Relaxed structures: TiSi2O6

The amount of P in TiSi2O6 was varied, by putting it in place of one O atom (site 3 of 3) in cells of 36 and 9 atoms. In each cell the atoms and the lattice relaxed.

P substituting for O (site 3 of 3) in TiSi2O6 (C2), 4.17% P, spin-polarized, relaxed in PBE (VASP):
36
Lattice="-2.6691 4.3148 5.8539 2.4585 -4.4158 5.8395 5.828 9.1277 -0.1798" pbc="T T T"
P 0.431 1.061 0.941
O 1.366 5.015 2.784
O 4.747 3.646 2.899
O 3.868 9.834 2.957
O 1.713 -0.945 3.095
Si 0.196 4.525 3.82
Si 5.628 4.682 3.804
Si 2.61 0.174 3.88
Si 2.828 8.992 3.9
O 4.612 5.781 4.456
O 1.603 1.264 4.563
O 6.4 3.892 5.005
O 3.668 8.197 5.045
O 3.485 -0.543 5.061
O 0.84 3.755 5.108
Si 6.728 2.463 5.719
Si 4.24 6.806 5.67
Si 1.255 2.314 5.765
O 0.34 7.124 6.498
O 5.595 7.162 6.519
O 5.462 2.005 6.633
O 0.01 1.746 6.668
O 2.555 2.531 6.725
O 3.115 6.158 6.672
O 2.921 11.359 6.672
Ti 4.447 11.141 7.635
Ti 4.036 2.169 7.715
Ti 1.628 6.587 7.66
Ti 6.858 6.802 7.761
O 0.949 5.235 8.677
O 4.088 9.713 8.712
O 1.623 -0.889 8.876
O 4.4 3.536 8.855
O 1.882 1.478 10.119
O 4.273 5.642 10.431
Si 1.457 2.362 11.447

P substituting for O (site 3 of 3) in TiSi2O6 (C2), 16.7% P, spin-polarized, relaxed in PBE (VASP):
9
Lattice="2.6555 -4.3418 -0.1022 -3.1481 -4.6078 0.2321 0.3595 0.0659 -6.0583" pbc="T T T"
O 0.103 -1.932 -5.108
P 0.078 -7.791 -5.04
Ti 1.469 -2.175 -3.943
O -1.003 -5.352 -2.805
O 1.015 -3.553 -2.838
Si -0.126 -4.292 -1.918
O -1.096 -3.11 -1.342
O 0.585 -5.106 -0.688
Si 1.096 -6.565 -0.135
